Computed properties of ZnIn2Se2Te2 (C2)

ZnIn2Se2Te2 was built from ZnAl2Se2Te2 (C2; itself made from CdIn2Te4 by substitution) by replacing Al by In.

Structure relaxed by PBEsol in the program VASP. Also run on that structure: the hybrid HSE06@PBE (GPAW) and r2SCAN (VASP). Relaxed separately: the machine-learned potential SevenNet-l3i5.

Computing times, on virtual CPUs of a shared server
Method | k-points | One run
PBEsol (VASP) | 5×5×6 | not given
r2SCAN (VASP) | 5×5×6 | not given
HSE06@PBE (GPAW) | 3×3×3 | 5.4 min on 2 CPUs
SevenNet-l3i5 | n/a | under 1 s on 1 CPU
One run is the wall time to compute the 7-atom cell from scratch, at fixed geometry with those k-points, plus any analysis of its bands, orbitals and charges, which differs between methods.

Spin-orbit coupling is left out of the properties listed below, though the crystal holds Te.

The crystal is monoclinic (C2). Its primitive cell in POSCAR format:
ZnIn2Se2Te2
1.0
4.1497 -5.9019 -0.0073
4.1497 5.9019 -0.0073
-4.1576 0 4.2667
In Zn Se Te
2 1 2 2
Direct
0.5045 0.4955 0
0.7429 0.2571 0.5
0.0076 0.9924 0
0.9091 0.6453 0.0343
0.3547 0.0909 0.9657
0.139 0.4078 0.4753
0.5922 0.861 0.5247

Zn has 2 Se at 2.48 and 2 Te at 2.64 Å; In has 2 Se at 2.63 and 2 Te at 2.78 to 2.79 Å.

Property | Method and value
Band gap (eV) | PBEsol gives 0.59, HSE06@PBE gives 1.30, r2SCAN gives 1.08
Formation energy (eV/atom) | PBEsol gives −0.426, SevenNet-l3i5 gives −0.491
Volume per atom (Å³) | PBEsol gives 29.80, SevenNet-l3i5 gives 31.97
Bulk modulus (GPa) | SevenNet-l3i5 gives 26
Harmonic-mean electron mass (m_e) | PBEsol gives 0.088, r2SCAN gives 0.137
Harmonic-mean hole mass (m_e) | PBEsol gives 0.15, r2SCAN gives 0.21

In PBEsol the gap is direct; the valence edge is mainly Te p and Se p.

At 0 K, SevenNet-l3i5 finds no imaginary vibration in a supercell of 56 atoms.